Crystal record: TiMo2NbS8 (P3m1)

TiMo2NbS8 was derived from TiMo2ReS8 (P3m1; itself made from MoS2 by substitution) by replacing Re by Nb.

How was it computed?
GPAW relaxed the cell in PBE+D3(BJ), with GPAW's PBE PAW data sets, plane waves to 550 eV, Gaussian smearing of 0.1 eV, D3(BJ) dispersion.

Computing times, on virtual CPUs of a shared server
Method | k-points | One run
PBE+D3(BJ) (GPAW) | 11×11×1 | 2.3 min on 4 CPUs
r2SCAN+rVV10 (VASP) | 11×11×1 | not given
One run is the wall time to compute the 12-atom cell from scratch, at fixed geometry with those k-points, plus any analysis of its bands, orbitals and charges, which differs between methods.

The density of states is a broadened average over interpolated bands, and can be 20% or more from the value at the Fermi level itself. The formation energy's elemental references include the S8 molecule.

Where are the atoms?
The crystal is trigonal, P3m1 (No. 156), with a = 3.222 Å, c = 23.793 Å. Its sites are S 1b (1/3, 2/3, 0.3111), 1a (0, 0, 0.1927), 1b (1/3, 2/3, 0.4393), 1a (0, 0, 0.0590), 1b (1/3, 2/3, 0.8101), 1a (0, 0, 0.6889), 1b (1/3, 2/3, 0.9396), 1a (0, 0, 0.5594); Ti 1a (0, 0, 0.3749); Mo 1b (1/3, 2/3, 0.6242), 1a (0, 0, 0.8749); Nb 1b (1/3, 2/3, 0.1261).

What does the calculation predict?
Formation energy (eV/atom): PBE+D3(BJ) gives −1.110
Volume per atom (Å³): PBE+D3(BJ) gives 17.82
Density of states within 0.4 eV of E_F (states/eV per atom): PBE+D3(BJ) gives 0.30

It has no band gap in PBE+D3(BJ), and the states at the Fermi level are mainly Nb d and S p.